Relaxed structures from a DFT study of interstitial F in GeO2 (P42/mnm)

They can include metastable forms and reference structures, such as a clean host or a free molecule. Learned potentials proposed many of the starting structures, and made any amorphous part.

A periodic cell (FGe32O64, charge -1), relaxed in r2SCAN:
97
Lattice="0 8.8233 -5.7402 8.8233 0 -5.7402 -8.8233 0 -5.7402" pbc="T T T"
O 0.552 7.692 -15.71
Ge -0.002 4.454 -14.361
O 3.044 7.533 -14.377
O -1.44 7.502 -14.312
Ge -0.04 8.787 -14.335
O 0.88 3.644 -12.954
O -0.872 5.295 -12.915
Ge -2.25 6.617 -12.907
Ge 2.208 6.622 -12.934
O 0.841 7.948 -12.904
O -3.551 8.004 -12.907
O 5.25 7.958 -12.914
O 1.08 1.662 -11.546
O -1.341 3.079 -11.476
Ge 0.009 4.419 -11.483
O -3.074 5.748 -11.475
O 1.348 5.774 -11.485
O 5.751 5.756 -11.478
O -5.493 7.179 -11.543
O -1.363 7.479 -11.473
O 3.062 7.485 -11.491
O 7.439 7.494 -11.498
Ge -4.464 8.821 -11.453
Ge -0.006 8.817 -11.471
F -6.657 8.812 -10.796
Ge 2.2 2.165 -10.078
O 5.28 3.546 -10.052
O 3.549 5.26 -10.054
Ge 2.211 6.616 -10.055
Ge -6.623 6.67 -10.078
O -0.858 0.856 -10.027
Ge -2.199 2.204 -10.042
O -3.548 3.546 -10.049
O 0.874 3.599 -10.028
O -5.288 5.233 -10.03
O -0.866 5.28 -10.049
Ge -2.213 6.621 -10.041
Ge 6.613 6.632 -10.045
O -3.551 7.971 -10.027
O 0.864 7.968 -10.036
O 5.256 7.969 -10.043
Ge -4.416 0.007 -8.596
Ge 4.442 0.035 -8.598
O 1.361 1.294 -8.637
O -3.073 1.356 -8.606
O -5.752 3.05 -8.616
O -1.349 3.068 -8.608
O 3.03 3.067 -8.622
Ge -4.415 4.409 -8.618
Ge 0 4.421 -8.616
Ge 4.413 4.372 -8.621
O 5.735 5.749 -8.614
O -7.438 5.753 -8.62
O -3.065 5.759 -8.608
O 1.339 5.778 -8.614
O -1.341 7.472 -8.606
O 3.082 7.463 -8.622
Ge 0.001 8.821 -8.592
O -5.325 0.845 -7.154
O -0.844 0.869 -7.171
O 3.565 0.877 -7.167
Ge -6.654 2.246 -7.192
Ge -2.203 2.205 -7.17
Ge 2.199 2.203 -7.194
Ge 6.658 2.205 -7.166
O 0.85 3.546 -7.182
O 5.281 3.532 -7.174
O -3.552 3.557 -7.179
O 3.53 5.185 -7.213
O -5.263 5.282 -7.182
O -0.862 5.271 -7.178
Ge -2.211 6.624 -7.169
Ge 2.243 6.584 -7.19
O 0.908 7.979 -7.156
O -3.033 1.335 -5.757
O 1.346 1.342 -5.75
O -5.761 3.069 -5.76
O 1.35 5.76 -5.761
Ge -8.755 0.002 -5.704
Ge 4.414 0.009 -5.733
O 5.77 1.347 -5.733
O -1.342 3.072 -5.738
O 3.06 3.052 -5.747
Ge -4.414 4.41 -5.745
Ge 0.001 4.419 -5.745
Ge 4.399 4.407 -5.742
O -0.849 0.857 -4.301
O 3.544 0.86 -4.298
Ge -2.203 2.196 -4.305
Ge 2.197 2.212 -4.315
O 0.859 3.567 -4.314
O -0.873 5.278 -4.311
O -5 1.101 -4.248
O 1.328 1.365 -2.881
O -1.327 3.075 -2.872
O -2.987 1.33 -2.837
O -0.861 0.823 -1.423

A periodic cell (FGe32O64, charge +1), relaxed in r2SCAN:
97
Lattice="0 8.8233 -5.7402 8.8233 0 -5.7402 -8.8233 0 -5.7402" pbc="T T T"
O 0.916 7.941 -15.704
Ge 0.02 4.411 -14.334
O -1.323 7.471 -14.33
O 3.094 7.469 -14.325
Ge 4.43 8.82 -14.328
O 0.908 3.538 -12.882
O -0.823 5.272 -12.905
Ge -2.178 6.627 -12.896
Ge 2.23 6.607 -12.895
O -3.542 7.97 -12.897
O 0.885 7.966 -12.89
O 5.304 7.964 -12.908
O 3.082 3.07 -11.458
O -1.431 3.154 -11.476
Ge -4.405 4.429 -11.45
Ge 0.012 4.403 -11.467
O 1.373 5.743 -11.463
O -3.041 5.76 -11.469
O 5.777 5.762 -11.469
O -5.759 7.499 -11.456
O -1.322 7.471 -11.467
O 3.094 7.466 -11.468
O 7.452 7.462 -11.467
Ge 4.435 8.815 -11.464
O 0.895 7.952 -10.058
O -0.82 0.828 -9.968
Ge -2.172 2.198 -10.037
O -3.546 3.545 -10.031
O 0.873 3.488 -10.049
O 5.279 3.577 -10.028
O -5.24 5.276 -10.024
O -0.82 5.259 -10.031
O 3.57 5.278 -10.035
Ge -6.565 6.591 -10.015
Ge -2.184 6.604 -10.042
Ge 2.231 6.61 -10.036
Ge 6.616 6.603 -10.012
O -3.528 7.965 -10.025
O 5.289 7.96 -10.025
Ge 2.336 2.285 -9.936
Ge 0.044 8.771 -8.657
Ge -4.394 0.004 -8.594
O -3.049 1.35 -8.597
O 1.405 1.36 -8.583
O 5.682 1.42 -8.629
O -5.729 3.078 -8.625
O -1.329 3.063 -8.598
O 7.475 3.086 -8.591
Ge -4.372 4.408 -8.598
Ge 0.022 4.399 -8.596
Ge 4.424 4.468 -8.595
O -7.443 5.741 -8.588
O -3.046 5.746 -8.609
O 1.373 5.743 -8.601
O 5.774 5.767 -8.582
O -1.31 7.427 -8.62
O 3.065 7.488 -8.592
Ge 0.025 0.02 -8.548
O 3.102 3.12 -8.533
O -5.26 0.874 -7.156
Ge -2.192 2.208 -7.163
Ge -6.535 2.259 -7.209
Ge 6.507 2.299 -7.184
O -3.538 3.547 -7.159
O 0.875 3.551 -7.153
O 5.239 3.602 -7.16
O -5.245 5.258 -7.164
O -0.839 5.27 -7.159
Ge -2.2 6.593 -7.186
Ge 2.222 6.614 -7.158
O 0.837 7.942 -7.152
O -0.838 0.871 -7.146
O 3.578 0.863 -7.145
Ge 2.225 2.204 -7.129
O 3.568 5.305 -7.144
O 8.654 1.281 -6.569
Ge -4.386 0.003 -5.715
Ge 0.011 0.001 -5.732
O 1.363 1.342 -5.717
O 5.793 1.343 -5.732
O -3.052 1.354 -5.729
O -1.339 3.072 -5.724
O 3.075 3.075 -5.713
Ge -4.377 4.426 -5.73
Ge 0.011 4.409 -5.721
O 1.355 5.773 -5.713
F -7.167 1.229 -5.585
Ge 0.001 8.61 -5.605
O -5.23 0.875 -4.268
O -0.84 0.851 -4.315
O 3.572 0.857 -4.291
Ge -2.192 2.209 -4.295
Ge 2.219 2.196 -4.296
O 0.868 3.545 -4.284
O -0.841 5.281 -4.288
O 1.37 1.336 -2.841
O -1.172 0.769 -1.729

A periodic cell (FGe32O64, charge +3), relaxed in r2SCAN:
97
Lattice="0 8.8233 -5.7402 8.8233 0 -5.7402 -8.8233 0 -5.7402" pbc="T T T"
O 0.881 7.993 -15.811
O -1.304 7.451 -14.352
O 1.101 3.648 -12.988
O -0.782 5.222 -12.891
Ge -2.152 6.594 -12.906
Ge 2.276 6.653 -12.948
O -3.515 7.931 -12.907
O 5.295 7.926 -12.933
O 0.911 7.978 -12.931
O -0.333 2.849 -11.48
O -1.682 3.128 -11.479
Ge -4.404 4.409 -11.481
Ge 0.254 4.589 -11.481
O -3.016 5.724 -11.481
O 1.459 5.862 -11.481
O -1.28 7.442 -11.481
O -5.736 7.466 -11.481
O 3.118 7.475 -11.481
Ge -4.357 8.791 -11.481
Ge 0.038 8.811 -11.481
Ge 4.42 8.771 -11.481
O -0.865 0.851 -10.073
O -0.782 5.223 -10.071
Ge -6.6 6.607 -10.062
Ge -2.153 6.595 -10.056
O -3.515 7.932 -10.055
Ge -2.324 2.096 -9.983
Ge 2.366 2.243 -9.968
O -3.561 3.514 -10.044
O 5.298 3.536 -10.04
O 1.103 3.651 -9.973
O -5.244 5.268 -10.049
O 3.583 5.259 -10.039
Ge 6.627 6.574 -10.027
Ge 2.277 6.652 -10.014
O 5.296 7.926 -10.029
O 0.911 7.978 -10.03
O -5.662 3.048 -8.67
O -1.328 3.023 -8.65
Ge 0.029 0 -8.615
O -3.069 1.294 -8.552
O 1.379 1.367 -8.643
O 3.163 3.047 -8.55
Ge -4.366 4.427 -8.616
Ge 0.028 4.387 -8.599
Ge 4.458 4.427 -8.605
O -3.009 5.721 -8.638
O 5.815 5.721 -8.584
O -7.46 5.781 -8.62
O 1.364 5.782 -8.602
O -5.728 7.468 -8.644
O -1.305 7.452 -8.61
O 3.096 7.468 -8.578
Ge -4.392 8.775 -8.624
Ge 4.432 8.774 -8.596
Ge -6.458 2.241 -7.252
O -5.252 0.829 -7.161
O -0.823 0.85 -7.18
O 3.573 0.825 -7.19
Ge 6.499 2.098 -7.238
Ge -2.162 2.2 -7.162
Ge 2.235 2.181 -7.16
O -3.525 3.535 -7.181
O 0.896 3.537 -7.174
O 5.264 3.515 -7.176
O -0.839 5.239 -7.181
O -5.24 5.26 -7.182
O 3.578 5.268 -7.173
Ge -2.197 6.574 -7.195
Ge 2.224 6.607 -7.16
O 0.88 7.993 -7.151
F -7.394 1.308 -5.743
O -3.03 1.337 -5.74
O 1.376 1.327 -5.741
O 5.73 1.266 -5.741
O -5.71 3.019 -5.74
O 3.094 3.042 -5.74
O -1.309 3.058 -5.741
Ge -4.363 4.41 -5.741
Ge 0.034 4.394 -5.741
O -3.042 5.731 -5.74
O 1.35 5.76 -5.741
O -1.364 7.405 -5.741
Ge -0.104 8.698 -5.74
O -5.253 0.828 -4.321
O -0.823 0.85 -4.302
O 3.574 0.826 -4.291
Ge -2.162 2.201 -4.319
Ge 2.235 2.181 -4.321
O 0.895 3.537 -4.308
O -0.839 5.238 -4.301
Ge 0.029 0 -2.866
O -3.069 1.295 -2.929
Ge 0.029 4.387 -2.883
O 1.38 1.366 -2.838
O -1.328 3.022 -2.831
O -0.865 0.852 -1.408

A periodic cell (FGe32O64, atomic moments summing to 0.9 μB), relaxed in r2SCAN:
97
Lattice="0 8.8233 -5.7402 8.8233 0 -5.7402 -8.8233 0 -5.7402" pbc="T T T"
O 0.754 7.852 -15.748
O 3.05 7.497 -14.364
Ge -0.009 4.425 -14.345
O 1.356 5.747 -14.333
O -1.381 7.482 -14.332
Ge -0.014 8.809 -14.341
O 0.868 3.602 -12.925
O -0.869 5.282 -12.907
Ge -2.221 6.621 -12.905
Ge 2.21 6.624 -12.91
O -3.549 7.984 -12.912
O 0.854 7.96 -12.909
O 5.252 7.957 -12.911
O 1.115 1.629 -11.473
O -1.334 3.067 -11.474
O 3.065 3.079 -11.474
Ge 0.001 4.431 -11.474
Ge 4.417 4.419 -11.474
O -3.079 5.759 -11.474
O 1.35 5.771 -11.474
O 5.757 5.75 -11.474
O -5.556 7.24 -11.474
O -1.358 7.483 -11.474
O 3.062 7.486 -11.474
O 7.429 7.476 -11.474
Ge -0.004 8.819 -11.475
O -0.865 0.837 -10.037
Ge -2.193 2.204 -10.044
Ge 2.21 2.253 -10.023
O -3.546 3.543 -10.042
O 5.27 3.547 -10.038
O 0.869 3.603 -10.023
O -5.278 5.232 -10.025
O -0.869 5.283 -10.041
O 3.558 5.276 -10.038
Ge -6.623 6.578 -10.026
Ge -2.222 6.62 -10.044
Ge 2.21 6.624 -10.039
Ge 6.605 6.616 -10.033
O -3.55 7.985 -10.037
O 0.853 7.96 -10.04
O 5.252 7.957 -10.037
Ge -4.402 0.015 -8.606
Ge 4.421 0.015 -8.601
O -3.036 1.344 -8.616
O 1.359 1.329 -8.626
O -5.768 3.079 -8.617
O -1.34 3.071 -8.609
O 3.056 3.079 -8.59
O 7.482 3.07 -8.6
Ge -4.404 4.402 -8.604
Ge -0.009 4.425 -8.603
Ge 4.419 4.403 -8.604
O 1.357 5.747 -8.615
O -3.074 5.754 -8.608
O 5.75 5.754 -8.6
O -1.382 7.482 -8.617
O 3.049 7.497 -8.584
Ge -0.015 8.809 -8.607
O -0.844 0.869 -7.171
O 3.555 0.866 -7.168
O -5.177 0.962 -7.195
Ge -2.196 2.209 -7.175
Ge 2.198 2.201 -7.169
Ge 6.63 2.204 -7.163
Ge -6.614 2.253 -7.184
O -3.553 3.547 -7.169
O 0.85 3.548 -7.171
O 5.278 3.544 -7.166
O 3.545 5.232 -7.183
O -5.265 5.276 -7.171
O -0.861 5.278 -7.169
Ge -2.219 6.615 -7.175
Ge 2.201 6.579 -7.181
O 0.75 7.851 -7.2
F -6.657 0.028 -5.737
Ge -4.388 0.043 -5.735
Ge 4.412 0.006 -5.734
O -3.024 1.347 -5.734
O 1.347 1.339 -5.734
O 5.767 1.342 -5.734
O -1.348 3.075 -5.734
O 3.057 3.057 -5.734
Ge -0.006 4.405 -5.734
Ge 4.408 4.397 -5.734
O 1.349 5.742 -5.734
Ge -0.026 8.774 -5.733
O -0.844 0.868 -4.298
O 3.555 0.866 -4.299
O -5.178 0.96 -4.274
Ge -2.197 2.209 -4.294
Ge 2.199 2.201 -4.298
O 0.85 3.548 -4.297
O -0.86 5.278 -4.299
O -3.036 1.344 -2.852
O 1.359 1.328 -2.841
O -0.865 0.837 -1.431

A periodic cell (FGe32O64, charge +2, atomic moments summing to 0.9 μB), relaxed in r2SCAN:
97
Lattice="0 8.8233 -5.7402 8.8233 0 -5.7402 -8.8233 0 -5.7402" pbc="T T T"
O 0.88 7.995 -15.812
O -1.303 7.449 -14.351
O 1.089 3.645 -12.974
Ge 2.277 6.656 -12.953
O -0.784 5.22 -12.889
Ge -2.155 6.598 -12.905
O -3.517 7.933 -12.907
O 5.297 7.928 -12.933
O 0.915 7.982 -12.93
O -0.329 2.849 -11.481
O -1.676 3.126 -11.481
Ge -4.404 4.408 -11.481
Ge 0.258 4.606 -11.48
O -3.014 5.727 -11.481
O 1.461 5.871 -11.481
O -1.28 7.444 -11.481
O -5.737 7.464 -11.481
O 3.121 7.47 -11.481
Ge -4.358 8.79 -11.481
Ge 0.041 8.814 -11.481
Ge 4.418 8.771 -11.481
O -0.867 0.849 -10.076
O -0.784 5.221 -10.072
Ge -6.599 6.603 -10.062
Ge -2.155 6.598 -10.057
O -3.518 7.934 -10.054
Ge -2.33 2.094 -9.977
Ge 2.366 2.245 -9.964
O -3.553 3.515 -10.048
O 5.301 3.539 -10.04
O 1.09 3.647 -9.987
O -5.242 5.267 -10.05
O 3.582 5.255 -10.038
Ge 6.628 6.572 -10.025
Ge 2.277 6.655 -10.009
O 5.297 7.928 -10.028
O 0.915 7.982 -10.032
O -5.66 3.046 -8.67
O -1.323 3.017 -8.653
Ge 0.031 0 -8.615
O 1.376 1.37 -8.644
O 3.165 3.045 -8.551
Ge -4.367 4.421 -8.62
Ge 0.032 4.39 -8.597
Ge 4.456 4.421 -8.601
O -3.011 5.722 -8.639
O 5.812 5.722 -8.583
O -7.46 5.785 -8.619
O 1.363 5.786 -8.602
O -5.726 7.468 -8.646
O -1.303 7.45 -8.611
O 3.098 7.468 -8.576
Ge -4.395 8.776 -8.624
Ge 4.428 8.776 -8.597
O -3.071 1.293 -8.547
Ge -6.458 2.244 -7.257
O -5.256 0.829 -7.159
O -0.823 0.849 -7.18
O 3.575 0.824 -7.189
Ge 6.494 2.094 -7.245
Ge -2.161 2.201 -7.161
Ge 2.237 2.182 -7.161
O -3.522 3.539 -7.181
O 0.893 3.537 -7.175
O 5.271 3.516 -7.172
O -0.843 5.235 -7.18
O -5.242 5.256 -7.183
O 3.581 5.267 -7.171
Ge -2.196 6.572 -7.197
Ge 2.224 6.603 -7.159
O 0.88 7.994 -7.149
F -7.395 1.309 -5.741
O -3.03 1.335 -5.74
O 1.375 1.332 -5.74
O 5.736 1.266 -5.741
O -5.711 3.017 -5.741
O 3.091 3.044 -5.741
O -1.307 3.054 -5.741
Ge -4.361 4.41 -5.741
Ge 0.034 4.394 -5.741
O -3.044 5.734 -5.741
O 1.351 5.758 -5.74
O -1.364 7.403 -5.741
Ge -0.105 8.693 -5.741
O -5.256 0.829 -4.323
O -0.822 0.849 -4.301
O 3.575 0.824 -4.292
Ge -2.161 2.201 -4.321
Ge 2.237 2.183 -4.32
O 0.893 3.536 -4.306
O -0.843 5.235 -4.301
Ge 0.032 -0.001 -2.866
O -3.071 1.294 -2.934
Ge 0.032 4.39 -2.884
O 1.376 1.37 -2.838
O -1.323 3.016 -2.829
O -0.867 0.85 -1.405

A periodic cell (FGe32O64, atomic moments summing to 0.9 μB), relaxed in r2SCAN:
97
Lattice="0 8.8233 -5.7402 8.8233 0 -5.7402 -8.8233 0 -5.7402" pbc="T T T"
O 0.855 7.971 -15.791
O 1.331 5.766 -14.353
O -1.357 7.498 -14.351
O 3.049 7.489 -14.353
O 0.81 3.564 -12.908
O -0.872 5.292 -12.919
Ge -2.215 6.624 -12.915
Ge 2.18 6.642 -12.917
O -3.575 7.955 -12.908
O 0.847 7.971 -12.92
O 5.254 7.993 -12.916
O 1.343 1.377 -11.485
O -1.38 3.091 -11.477
O 3.032 3.121 -11.481
Ge -4.415 4.417 -11.476
Ge -0.027 4.43 -11.476
Ge 4.39 4.484 -11.453
O -3.066 5.761 -11.475
O 1.329 5.77 -11.48
O 5.733 5.837 -11.463
O -5.772 7.461 -11.471
O -1.357 7.494 -11.483
O 3.038 7.5 -11.479
O 7.475 7.507 -11.483
Ge -4.433 8.808 -11.473
O -0.812 0.89 -10.07
Ge -2.204 2.194 -10.053
O 5.256 3.566 -10.058
O -5.277 5.301 -10.063
O 5.23 7.949 -10.062
Ge 2.193 2.23 -10.048
O -3.588 3.536 -10.006
O 0.831 3.564 -10.043
O -0.881 5.286 -10.039
O 3.534 5.292 -10.028
Ge -6.641 6.623 -10.048
Ge -2.212 6.649 -10.048
Ge 2.182 6.626 -10.044
Ge 6.615 6.65 -10.043
O -3.573 7.975 -10.042
O 0.849 7.973 -10.042
O -2.895 1.159 -8.671
Ge -0.001 0.014 -8.622
Ge 4.395 0.017 -8.611
O 1.352 1.356 -8.615
O 5.75 1.36 -8.613
O -1.37 3.056 -8.609
O 3.053 3.086 -8.613
O 7.453 3.084 -8.612
O -5.895 3.204 -8.636
Ge -0.024 4.42 -8.608
Ge 4.406 4.424 -8.604
Ge 8.804 4.425 -8.617
Ge -4.441 4.485 -8.622
O -3.097 5.836 -8.63
O 1.325 5.763 -8.608
O 5.751 5.772 -8.612
O -1.351 7.505 -8.61
O 3.055 7.458 -8.623
Ge 4.41 8.799 -8.62
F -4.251 2.323 -7.364
O -5.446 0.69 -7.179
O -0.816 0.869 -7.17
O 3.542 0.882 -7.176
Ge -2.194 2.143 -7.183
Ge -6.652 2.247 -7.185
Ge 2.192 2.224 -7.18
Ge 6.609 2.214 -7.177
O 0.834 3.56 -7.179
O 5.258 3.558 -7.172
O -5.296 5.301 -7.167
O -0.889 5.287 -7.179
O 3.547 5.279 -7.172
Ge 2.194 6.619 -7.177
Ge -2.219 6.657 -7.176
O 0.858 7.979 -7.18
O -3.308 3.928 -7.148
Ge -8.813 0.016 -5.749
Ge 0.005 0.01 -5.735
Ge 4.39 0.021 -5.74
O -3.015 1.281 -5.714
O 1.357 1.351 -5.739
O 5.753 1.351 -5.745
O -1.357 3.049 -5.747
O 3.047 3.087 -5.744
Ge -0.033 4.422 -5.748
O 1.323 5.763 -5.746
O -5.277 0.883 -4.315
O -0.85 0.874 -4.301
O 3.567 0.907 -4.28
Ge -2.209 2.212 -4.306
Ge 2.183 2.239 -4.31
O 0.811 3.561 -4.323
O -0.884 5.287 -4.311
Ge -0.002 0.019 -2.869
O 1.329 1.376 -2.88
O -0.857 0.883 -1.438

A periodic cell (FGe32O64, atomic moments summing to 0.9 μB), relaxed in r2SCAN:
97
Lattice="0 8.8233 -5.7402 8.8233 0 -5.7402 -8.8233 0 -5.7402" pbc="T T T"
O 0.856 7.949 -15.779
Ge 0.002 4.407 -14.34
O 1.354 5.757 -14.332
O -1.339 7.451 -14.342
O 3.06 7.495 -14.326
Ge 0.004 8.796 -14.339
O 0.851 3.535 -12.912
O -0.866 5.252 -12.907
Ge -2.201 6.604 -12.907
Ge 2.218 6.577 -12.876
O -3.554 7.947 -12.909
O 0.821 7.898 -12.891
O 5.217 7.994 -12.915
O -1.373 3.034 -11.484
Ge -0.023 4.382 -11.479
Ge 4.404 4.394 -11.473
O -3.067 5.741 -11.477
O 1.322 5.713 -11.46
O 5.745 5.756 -11.474
O -5.76 7.467 -11.468
O -1.354 7.465 -11.468
O 7.451 7.473 -11.478
Ge -4.41 8.817 -11.493
Ge 0.001 8.821 -11.479
O 3.227 7.171 -11.386
Ge 4.432 8.707 -11.397
Ge 2.193 2.207 -10.055
O -3.561 7.94 -10.065
O 0.899 7.963 -10.059
O -0.854 0.843 -10.034
Ge -2.219 2.172 -10.046
O -3.557 3.533 -10.047
O 0.806 3.517 -10.047
O 5.274 3.517 -10.042
O 3.559 5.21 -10.017
O -5.271 5.258 -10.036
O -0.884 5.253 -10.044
Ge 2.199 6.546 -10.015
Ge -6.611 6.611 -10.027
Ge -2.213 6.603 -10.043
Ge 6.627 6.587 -10.029
O 5.306 7.941 -9.983
O 2.948 3.194 -8.661
O -3.081 1.332 -8.606
O 1.376 1.317 -8.595
O -5.758 3.03 -8.62
O -1.366 3.048 -8.611
Ge -4.416 4.38 -8.608
Ge -0.032 4.405 -8.613
Ge 4.416 4.394 -8.606
O 1.322 5.744 -8.592
O 5.765 5.733 -8.598
O -3.084 5.758 -8.602
O 3.063 7.439 -8.589
O -1.359 7.468 -8.606
Ge 0.006 8.802 -8.612
Ge 4.395 8.804 -8.586
O 3.877 1.395 -7.542
O -5.282 0.844 -7.172
O -0.868 0.834 -7.186
Ge -6.627 2.196 -7.178
Ge -2.209 2.187 -7.178
Ge 6.615 2.171 -7.184
Ge 2.169 2.28 -7.196
O -3.55 3.536 -7.168
O 5.27 3.53 -7.179
O 0.828 3.581 -7.182
O -5.285 5.213 -7.19
O -0.878 5.267 -7.167
O 3.556 5.256 -7.16
Ge -2.217 6.605 -7.172
Ge 2.205 6.6 -7.155
O 0.853 7.944 -7.17
F 2.829 0.185 -6.582
O -7.482 1.331 -5.74
O -3.05 1.329 -5.745
O 5.737 1.296 -5.735
O 1.202 1.489 -5.735
O -5.772 3.054 -5.749
O -1.34 3.058 -5.747
O 3.053 3.052 -5.734
Ge -0.004 4.411 -5.73
Ge 4.411 4.399 -5.735
O 1.344 5.752 -5.725
Ge -0.004 8.809 -5.735
O -0.85 0.832 -4.305
O 3.535 0.809 -4.291
O -5.264 0.868 -4.345
Ge -2.173 2.204 -4.318
Ge 2.182 2.191 -4.308
O 0.866 3.576 -4.287
O -0.862 5.262 -4.3
Ge -4.391 0.004 -2.928
O -2.962 1.287 -2.916
O 1.339 1.332 -2.867
O -1.337 3.061 -2.868
O -0.852 0.84 -1.43

A periodic cell (FGe32O64, charge -1), relaxed in r2SCAN:
97
Lattice="0 8.8233 -5.7402 8.8233 0 -5.7402 -8.8233 0 -5.7402" pbc="T T T"
O 0.858 7.976 -15.795
O -1.348 7.471 -14.359
O 1.314 5.864 -14.316
O 0.885 3.564 -12.91
O -0.865 5.246 -12.921
Ge -2.205 6.601 -12.926
Ge 2.216 6.653 -12.917
O 5.295 7.948 -12.925
O -3.552 7.952 -12.932
O 0.833 7.963 -12.921
O -1.337 3.057 -11.503
Ge 0.01 4.41 -11.481
O -3.068 5.745 -11.491
O 1.344 5.768 -11.485
O -1.333 7.432 -11.508
O -5.753 7.474 -11.488
O 3.075 7.479 -11.484
Ge -4.408 8.813 -11.495
O -0.861 0.858 -10.052
Ge -2.21 2.207 -10.069
Ge 2.21 2.193 -10.061
O -3.562 3.546 -10.068
O -5.268 5.281 -10.063
O -0.856 5.254 -10.051
O 3.545 5.267 -10.061
Ge -6.633 6.611 -10.056
Ge -2.198 6.603 -10.054
Ge 2.205 6.61 -10.051
Ge 6.625 6.597 -10.056
O -3.539 7.948 -10.063
O 5.281 7.949 -10.06
O 0.857 3.541 -10.045
O 5.221 3.528 -10.036
O 0.855 7.943 -10.037
Ge -0.007 0.001 -8.61
O -3.051 1.327 -8.632
O 1.358 1.323 -8.63
O -5.73 3.005 -8.622
O -1.364 3.072 -8.634
O 3.047 3.061 -8.619
Ge -8.772 4.442 -8.602
Ge -4.452 4.408 -8.634
Ge 0.001 4.404 -8.6
Ge 4.4 4.402 -8.626
O -3.071 5.73 -8.621
O 1.356 5.74 -8.616
O 5.758 5.748 -8.623
O -1.332 7.407 -8.596
O -5.741 7.49 -8.626
O 3.066 7.463 -8.618
Ge -4.372 8.816 -8.63
Ge -0.028 8.791 -8.615
Ge 4.413 8.814 -8.63
O -5.283 0.836 -7.192
O -0.842 0.904 -7.16
O 3.623 0.864 -7.216
Ge -6.615 2.193 -7.201
Ge -2.254 2.228 -7.208
Ge 2.232 2.159 -7.196
Ge 6.626 2.206 -7.208
O -3.655 3.52 -7.231
O 0.849 3.496 -7.171
O 5.28 3.552 -7.194
O -5.294 5.276 -7.186
O -0.816 5.266 -7.171
O 3.555 5.265 -7.188
Ge -2.195 6.569 -7.18
Ge 2.198 6.613 -7.178
O 0.868 7.979 -7.189
Ge 4.421 0.002 -5.752
O 1.588 1.114 -5.79
O -7.483 1.343 -5.759
O -3.072 1.333 -5.772
O 5.771 1.344 -5.761
O 3.072 3.047 -5.773
O -5.77 3.053 -5.752
O -1.706 3.336 -5.841
Ge -4.414 4.393 -5.756
Ge 4.409 4.401 -5.757
O 1.328 5.79 -5.768
Ge 0.004 0.005 -5.734
Ge 0.002 4.303 -5.703
O -3.077 5.746 -5.75
O -1.341 7.455 -5.744
Ge -0.004 8.813 -5.746
F -0.01 2.384 -5.041
Ge -2.167 2.217 -4.359
O -1.049 0.623 -4.286
O -5.259 0.852 -4.322
O 3.585 0.862 -4.305
Ge 2.164 2.222 -4.335
O -0.851 5.242 -4.3
O 1.202 3.895 -4.211
O -3.055 1.367 -2.899
O 1.292 1.368 -2.908
O -1.295 3.046 -2.906
O -0.873 0.838 -1.441

A periodic cell (FGe32O64, charge -1), relaxed in r2SCAN:
97
Lattice="0 8.8233 -5.7402 8.8233 0 -5.7402 -8.8233 0 -5.7402" pbc="T T T"
O 1.214 8.375 -15.672
O 1.284 5.789 -14.386
O -1.3 7.466 -14.393
Ge 4.365 8.822 -14.374
O 5.186 7.953 -12.964
O 0.858 3.581 -12.936
O -0.884 5.261 -12.927
Ge -2.202 6.631 -12.95
Ge 2.201 6.619 -12.945
O -3.556 7.972 -12.936
O 0.877 7.991 -12.913
O 7.175 7.695 -11.557
O 1.316 1.4 -11.516
O -1.348 3.053 -11.488
Ge -0.013 4.413 -11.493
O -3.059 5.769 -11.503
O 1.329 5.769 -11.505
O -5.778 7.468 -11.514
O -1.345 7.48 -11.503
O 3.051 7.474 -11.496
Ge 4.398 8.819 -11.499
Ge -2.211 2.198 -10.06
Ge 2.182 2.209 -10.055
O 5.277 3.549 -10.068
O -3.552 3.551 -10.063
O 0.852 3.577 -10.063
O -0.871 5.278 -10.056
O 3.555 5.272 -10.066
Ge -2.218 6.628 -10.07
Ge 2.201 6.614 -10.068
Ge 6.624 6.631 -10.09
Ge -6.711 6.652 -10.088
O -3.571 7.969 -10.071
O -0.867 0.842 -10.044
O -5.253 5.288 -10.049
O 0.851 7.965 -10.047
O 5.219 7.955 -10.042
Ge 0.038 0.053 -8.599
O -3.078 1.349 -8.624
O 1.295 1.483 -8.572
O -5.765 3.062 -8.624
O -1.36 3.07 -8.624
O 3.076 3.09 -8.627
Ge -4.423 4.42 -8.636
Ge -0.015 4.418 -8.617
Ge 4.444 4.409 -8.634
Ge 8.785 4.397 -8.622
O 1.349 5.744 -8.638
O -3.062 5.754 -8.632
O 5.76 5.786 -8.639
O -5.735 7.421 -8.626
O -1.37 7.491 -8.634
O 3.041 7.479 -8.626
O -0.88 0.847 -7.179
O -5.283 0.861 -7.19
O 3.519 0.869 -7.191
Ge -6.633 2.218 -7.185
Ge -2.217 2.204 -7.188
Ge 6.62 2.17 -7.182
Ge 2.208 2.253 -7.178
O 0.813 3.546 -7.191
O 5.287 3.546 -7.186
O -3.563 3.554 -7.198
O -5.297 5.257 -7.195
O -0.849 5.323 -7.165
O 3.628 5.293 -7.226
Ge -2.254 6.643 -7.206
Ge 2.224 6.573 -7.203
O 0.846 7.921 -7.173
Ge -4.43 -0.001 -5.758
O -3.081 1.344 -5.755
O 5.738 1.343 -5.751
O -1.345 3.037 -5.769
O -5.761 3.07 -5.751
Ge -4.421 4.41 -5.761
Ge 4.408 4.429 -5.754
O 1.609 5.486 -5.821
O -3.093 5.758 -5.775
Ge 0.001 0.008 -5.742
O 1.336 1.367 -5.745
O 3.07 3.073 -5.747
Ge 0.005 4.424 -5.746
Ge 0.018 8.742 -5.699
F 0.121 6.804 -5.027
O -5.275 0.882 -4.323
O -0.865 0.852 -4.311
O 3.535 0.865 -4.322
Ge -2.208 2.2 -4.32
Ge 2.194 2.21 -4.314
O 0.84 3.541 -4.299
O -1.042 5.076 -4.306
Ge -0.008 0 -2.86
Ge 4.391 0.001 -2.887
O -3.078 1.331 -2.884
O 1.344 1.341 -2.877
O -1.344 3.013 -2.862
O -0.834 0.854 -1.429
